Relaxed structures: LiGe2N3

In LiGe2N3, one Ge atom in 12 was replaced by Al, In or Sb. All runs used one cell of 36 atoms, in which the atoms and the lattice relaxed.

Al substituting for Ge in LiGe2N3 (Cmc21), 1 in 12, spin-polarized, relaxed in r2SCAN:
36
Lattice="-4.7775 -2.7586 5.0467 4.7763 -2.76 5.0448 -0.0018 5.5341 5.0542" pbc="T T T"
N 0.001 1.655 2.114
N 2.999 -1.951 4.421
N -2.991 -1.942 4.425
N -1.789 0.826 4.438
N 1.794 0.817 4.437
N 0.004 -1.643 4.567
N -0.002 3.883 4.603
Li 0.004 1.913 4.74
Ge -1.562 -0.923 5.078
Ge 1.578 -0.937 5.102
N -2.975 -3.576 6.948
N -1.795 -0.813 6.941
N 1.791 -0.829 6.937
N 2.994 1.97 6.939
N 3.003 -3.594 6.958
N -3.029 1.951 6.955
N 0.005 -3.848 7.105
N -0.025 1.675 7.296
Ge -3.206 -1.852 7.618
Li 0.019 -1.869 7.592
Ge 3.189 -1.844 7.599
Ge -1.649 0.91 7.625
Al 1.641 0.895 7.624
Li 0.001 3.695 7.588
N -1.804 0.826 9.472
N 1.791 0.825 9.481
N -0.002 -1.646 9.621
Li -0.005 -3.624 10.127
Ge 1.549 -0.894 10.129
Ge 3.193 1.839 10.144
Li 0.02 1.901 10.122
Ge -1.553 -0.916 10.159
Ge -3.218 1.859 10.151
Li -0.032 -1.851 12.618
Ge -1.548 0.919 12.657
Ge 1.555 0.941 12.661

Al substituting for Ge in LiGe2N3 (Cmc21), 1 in 12, spin-polarized, relaxed in PBEsol:
36
Lattice="-4.781 -2.7578 5.0381 4.7789 -2.7589 5.0356 -0.0019 5.5378 5.0484" pbc="T T T"
N 0 1.662 2.068
N -3.005 -1.935 4.419
N 3.013 -1.944 4.414
N -1.78 0.834 4.439
N 1.783 0.825 4.437
N 0.003 -1.651 4.557
N -0.002 3.867 4.597
Li 0.006 1.897 4.923
Ge -1.565 -0.922 5.073
Ge 1.58 -0.935 5.094
N -2.989 -3.577 6.944
N -1.788 -0.814 6.938
N 1.784 -0.83 6.933
N 3.009 1.966 6.935
N 3.017 -3.596 6.954
N -3.049 1.944 6.953
N 0.005 -3.833 7.074
N -0.023 1.7 7.23
Li 0.016 -1.858 7.561
Ge -3.217 -1.839 7.606
Ge 3.199 -1.833 7.588
Ge -1.62 0.929 7.6
Al 1.614 0.911 7.599
Li 0.001 3.686 7.572
N -1.797 0.834 9.46
N 1.787 0.832 9.467
N -0.002 -1.653 9.585
Li -0.005 -3.628 10.093
Ge -1.552 -0.913 10.139
Ge 1.546 -0.894 10.112
Ge 3.195 1.845 10.129
Ge -3.219 1.863 10.134
Li 0.014 1.9 10.069
Li -0.033 -1.867 12.604
Ge -1.549 0.926 12.63
Ge 1.555 0.946 12.632

In substituting for Ge in LiGe2N3 (Cmc21), 1 in 12, spin-polarized, relaxed in r2SCAN:
36
Lattice="-4.8161 -2.7746 5.0903 4.818 -2.7863 5.0857 -0.0092 5.5734 5.0948" pbc="T T T"
N 0.004 1.638 2.153
N 3.027 -2.015 4.423
N -2.994 -1.966 4.459
N -1.814 0.832 4.485
N 1.845 0.796 4.472
N 0.001 -1.642 4.591
N 0.007 3.917 4.659
Li 0.002 1.927 4.782
Ge 1.616 -0.991 5.103
Ge -1.572 -0.928 5.119
N 1.8 -1.014 6.935
N 3.171 2.039 6.928
N 3.063 -3.653 7.047
N -2.961 -3.599 7
N -1.829 -0.807 6.99
N -3.16 1.945 7.042
N 0.041 -3.834 7.209
N -0.257 1.853 7.239
Li 0.045 -1.899 7.649
Li -0.027 3.786 7.649
Ge -3.222 -1.876 7.686
Ge 3.229 -1.902 7.674
Ge -1.762 0.925 7.677
In 1.558 0.931 7.666
N -1.829 0.83 9.525
N 0.023 -1.648 9.652
N 1.782 0.839 9.751
Li 0.008 -3.653 10.196
Ge -1.525 -0.913 10.197
Ge 1.557 -0.922 10.25
Ge -3.234 1.874 10.236
Ge 3.244 1.837 10.27
Li 0.026 1.937 10.276
Li -0.044 -1.869 12.746
Ge -1.515 0.945 12.747
Ge 1.572 0.939 12.765

In substituting for Ge in LiGe2N3 (Cmc21), 1 in 12, spin-polarized, relaxed in PBEsol:
36
Lattice="-4.8163 -2.7796 5.0887 4.8203 -2.786 5.089 -0.0036 5.5524 5.0816" pbc="T T T"
N -1.741 -0.874 1.966
N 0.004 1.635 2.095
N 3.039 -2.002 4.433
N -3.002 -1.959 4.461
N -1.81 0.824 4.475
N 1.834 0.801 4.47
N 0.006 -1.655 4.581
N 0.015 3.904 4.615
Li -0.019 1.923 4.996
Ge 1.616 -0.982 5.104
Ge -1.57 -0.932 5.12
N 1.79 -1.018 6.947
N 3.177 2.006 6.935
N -2.976 -3.613 7.004
N -1.813 -0.828 6.994
N -3.16 1.914 7.047
N -0.239 1.8 7.059
N 0.042 -3.833 7.198
Li 0.034 -1.885 7.639
Li -0.005 3.725 7.619
Ge -3.231 -1.874 7.682
Ge 3.244 -1.896 7.675
Ge -1.7 0.93 7.657
In 1.52 0.94 7.673
N -1.796 0.824 9.525
N 0.026 -1.676 9.643
N 1.777 0.828 9.759
Li 0.012 -3.671 10.192
Ge -1.526 -0.927 10.189
Ge -3.225 1.849 10.215
Li 0.014 1.912 10.247
Ge 1.562 -0.943 10.253
Ge 3.26 1.82 10.258
Li -0.034 -1.907 12.742
Ge -1.517 0.918 12.736
Ge 1.585 0.911 12.753

Sb substituting for Ge in LiGe2N3 (Cmc21), 1 in 12, spin-polarized, relaxed in r2SCAN:
36
Lattice="-4.7532 -2.7264 5.0689 4.8607 -2.7874 5.1368 0.0009 5.5668 5.1317" pbc="T T T"
N 0.038 1.638 2.117
N 3.062 -2.001 4.46
N -2.929 -1.922 4.454
N 1.865 0.795 4.473
N -1.801 0.853 4.461
N 0.046 -1.632 4.62
N 0.047 3.955 4.637
Li -0.012 1.953 5.003
Ge 1.651 -0.971 5.107
Ge -1.515 -0.883 5.129
N 1.915 -0.944 6.944
N -2.883 -3.555 6.992
N -1.74 -0.762 7.002
N -0.183 1.888 6.994
N 3.031 1.97 7.022
N 3.132 -3.617 7.094
N -3.079 1.962 7.074
N 0.108 -3.863 7.221
Li 0.09 -1.893 7.703
Ge 3.32 -1.877 7.731
Ge -3.14 -1.818 7.675
Ge -1.61 0.992 7.675
Li 0.002 3.753 7.712
Sb 1.417 0.911 7.762
N -1.724 0.866 9.556
N 0.096 -1.612 9.755
N 1.916 0.856 9.829
Li 0.115 -3.62 10.238
Ge -1.482 -0.88 10.222
Ge 1.653 -0.913 10.339
Ge -3.135 1.906 10.253
Li 0.075 1.955 10.347
Ge 3.363 1.864 10.361
Li 0.074 -1.858 12.813
Ge -1.463 0.965 12.804
Ge 1.667 0.946 12.851

Sb substituting for Ge in LiGe2N3 (Cmc21), 1 in 12, spin-polarized, relaxed in PBEsol:
36
Lattice="-4.781 -2.7597 5.1002 4.8385 -2.7786 5.144 0.0123 5.5537 5.1305" pbc="T T T"
N 0.016 1.647 2.104
N 3.049 -1.998 4.473
N -2.968 -1.942 4.478
N -1.794 0.838 4.486
N 1.851 0.804 4.48
N 0.026 -1.655 4.62
N 0.043 3.916 4.645
Li -0.012 1.916 5.025
Ge 1.624 -0.969 5.12
Ge -1.538 -0.91 5.146
N -2.938 -3.596 7.027
N 1.844 -0.943 6.98
N -1.769 -0.808 7.029
N -0.182 1.798 7.012
N 3.115 1.988 6.995
N 3.109 -3.625 7.126
N -3.106 1.92 7.106
N 0.074 -3.838 7.251
Ge -3.187 -1.851 7.703
Li 0.059 -1.893 7.709
Ge -1.632 0.948 7.698
Li 0 3.707 7.716
Ge 3.281 -1.874 7.753
Sb 1.487 0.959 7.77
N -1.734 0.845 9.578
N 0.081 -1.643 9.732
N 1.847 0.848 9.905
Ge -1.49 -0.907 10.227
Li 0.069 -3.646 10.259
Ge -3.166 1.865 10.276
Ge 1.621 -0.937 10.367
Ge 3.334 1.845 10.384
Li 0.053 1.931 10.372
Ge -1.474 0.948 12.836
Li 0.04 -1.885 12.858
Ge 1.638 0.929 12.871
